Relaxed structures: Ga6TeSe5

Sheets with different numbers of layers were taken from layered Ga6TeSe5, stacked as in the bulk. Each sheet stands free in vacuum, and its atoms and in-plane lattice relaxed.

A sheet of Ga6TeSe5 (Cm), 1 layer, relaxed in r2SCAN+D3(BJ) (VASP):
12
Lattice="3.815 0 0 -1.9075 9.8656 0 0 0 17.9956" pbc="T T F"
Se 1.908 1.103 6.533
Se 0 4.387 6.597
Se 1.908 7.666 6.555
Ga 0 0.007 7.666
Ga 1.908 3.274 7.716
Ga 0 6.592 7.712
Ga 0 0.003 10.095
Ga 1.908 3.22 10.144
Ga 0 6.64 10.145
Se 1.908 1.039 11.258
Se 1.908 7.729 11.268
Te 0 4.38 11.509

A sheet of Ga6TeSe5 (Cm), 1 layer, relaxed in PBE+D3(BJ) (GPAW):
12
Lattice="3.8399 0 0 -1.9199 9.9199 0 0 0 17.9956" pbc="T T F"
Se 1.92 1.108 6.494
Se 1.92 7.708 6.519
Se 0 4.412 6.552
Ga 0 0.008 7.658
Ga 1.92 3.295 7.7
Ga 0 6.628 7.703
Ga 0 0.005 10.11
Ga 1.92 3.243 10.151
Ga 0 6.67 10.159
Se 1.92 1.048 11.302
Se 1.92 7.766 11.31
Te 0 4.401 11.539

A sheet of Ga6TeSe5 (Cm), 2 layers, relaxed in r2SCAN+D3(BJ) (VASP):
24
Lattice="3.8166 0 0 -1.9083 9.8711 0 0 0 26.0174" pbc="T T F"
Se 1.908 1.099 6.469
Se 0 4.4 6.532
Se 1.908 7.677 6.494
Ga 0 0.01 7.61
Ga 1.908 3.276 7.638
Ga 0 6.606 7.652
Ga 0 0.007 10.043
Ga 1.908 3.217 10.062
Ga 0 6.656 10.084
Se 1.908 1.047 11.201
Se 1.908 7.736 11.215
Te 0 4.384 11.412
Se 0 2.152 14.623
Se 0 8.723 14.633
Se 1.908 5.45 14.699
Ga 1.908 1.053 15.749
Ga 0 4.327 15.805
Ga 1.908 7.661 15.8
Ga 1.908 1.056 18.179
Ga 0 4.274 18.231
Ga 1.908 7.703 18.233
Se 0 2.092 19.342
Se 0 8.789 19.357
Te 1.908 5.438 19.591

A sheet of Ga6TeSe5 (Cm), 2 layers, relaxed in PBE+D3(BJ) (GPAW):
24
Lattice="3.8424 0 0 -1.9212 9.9254 0 0 0 26.0174" pbc="T T F"
Se 1.921 1.104 6.486
Se 0 4.424 6.545
Se 1.921 7.723 6.508
Ga 0 0.013 7.659
Ga 1.921 3.296 7.679
Ga 0 6.645 7.69
Ga 0 0.01 10.115
Ga 1.921 3.24 10.126
Ga 0 6.692 10.144
Se 1.921 1.057 11.301
Se 1.921 7.773 11.309
Te 0 4.411 11.491
Se 0 2.16 14.531
Se 0 8.77 14.54
Se 1.921 5.481 14.606
Ga 1.921 1.059 15.689
Ga 0 4.349 15.738
Ga 1.921 7.706 15.736
Ga 1.921 1.061 18.142
Ga 0 4.298 18.186
Ga 1.921 7.74 18.19
Se 0 2.104 19.334
Se 0 8.83 19.347
Te 1.921 5.466 19.564
